Relaxed structures: Mg2Au3Bi

In Mg2Au3Bi, one Bi atom in 4 was replaced by Ge or As. All runs used one cell of 24 atoms, in which the atoms and the lattice relaxed.

Mg2Au3Bi (P4/mmm), relaxed in PBEsol:
{"group": "P4/mmm", "cell": {"a": 3.337, "c": 10.405}, "sites": [["Au", "1c", 0.5, 0.5, 0], ["Au", "2h", 0.5, 0.5, 0.2929], ["Bi", "1b", 0, 0, 0.5], ["Mg", "2g", 0, 0, 0.1528]]}

Mg2Au3Bi (P4/mmm), relaxed in HSE06:
{"group": "P4/mmm", "cell": {"a": 3.363, "c": 10.525}, "sites": [["Au", "1c", 0.5, 0.5, 0], ["Au", "2h", 0.5, 0.5, 0.2919], ["Bi", "1b", 0, 0, 0.5], ["Mg", "2g", 0, 0, 0.1526]]}

Ge substituting for Bi in Mg2Au3Bi (P4/mmm), 1 in 4, relaxed in r2SCAN:
{"group": "I4/mmm", "cell": {"a": 6.62, "c": 21.144}, "sites": [["Au", "8f", 0.25, 0.25, 0.25], ["Au", "16m", 0.2375, 0.2375, 0.1014], ["Bi", "2b", 0, 0, 0.5], ["Bi", "4c", 0, 0.5, 0], ["Ge", "2a", 0, 0, 0], ["Mg", "4e", 0, 0, 0.1777], ["Mg", "4e", 0, 0, 0.3313], ["Mg", "8g", 0, 0.5, 0.1731]]}

Ge substituting for Bi in Mg2Au3Bi (P4/mmm), 1 in 4, relaxed in PBEsol:
{"group": "I4/mmm", "cell": {"a": 6.664, "c": 20.419}, "sites": [["Au", "8f", 0.25, 0.25, 0.25], ["Au", "16m", 0.2343, 0.2343, 0.0996], ["Bi", "2b", 0, 0, 0.5], ["Bi", "4c", 0, 0.5, 0], ["Ge", "2a", 0, 0, 0], ["Mg", "4e", 0, 0, 0.1781], ["Mg", "4e", 0, 0, 0.3335], ["Mg", "8g", 0, 0.5, 0.1721]]}

As substituting for Bi in Mg2Au3Bi (P4/mmm), 1 in 4, relaxed in r2SCAN:
{"group": "I4/mmm", "cell": {"a": 6.549, "c": 21.601}, "sites": [["As", "2a", 0, 0, 0], ["Au", "8f", 0.25, 0.25, 0.25], ["Au", "16m", 0.241, 0.241, 0.1019], ["Bi", "2b", 0, 0, 0.5], ["Bi", "4c", 0, 0.5, 0], ["Mg", "4e", 0, 0, 0.1769], ["Mg", "4e", 0, 0, 0.3301], ["Mg", "8g", 0, 0.5, 0.1739]]}

As substituting for Bi in Mg2Au3Bi (P4/mmm), 1 in 4, relaxed in PBEsol:
{"group": "I4/mmm", "cell": {"a": 6.641, "c": 20.552}, "sites": [["As", "2a", 0, 0, 0], ["Au", "8f", 0.25, 0.25, 0.25], ["Au", "16m", 0.2344, 0.2344, 0.0996], ["Bi", "2b", 0, 0, 0.5], ["Bi", "4c", 0, 0.5, 0], ["Mg", "4e", 0, 0, 0.1782], ["Mg", "4e", 0, 0, 0.334], ["Mg", "8g", 0, 0.5, 0.1723]]}

As substituting for Bi in Mg2Au3Bi (P4/mmm), 1 in 4, relaxed in HSE06 (doubtful: it relaxed to a cell whose proportions differ from the given one's by over 8%):
{"group": "I4/mmm", "cell": {"a": 6.756, "c": 20.374}, "sites": [["As", "2a", 0, 0, 0], ["Au", "8f", 0.25, 0.25, 0.25], ["Au", "16m", 0.2341, 0.2341, 0.1004], ["Bi", "2b", 0, 0, 0.5], ["Bi", "4c", 0, 0.5, 0], ["Mg", "4e", 0, 0, 0.178], ["Mg", "4e", 0, 0, 0.3345], ["Mg", "8g", 0, 0.5, 0.172]]}
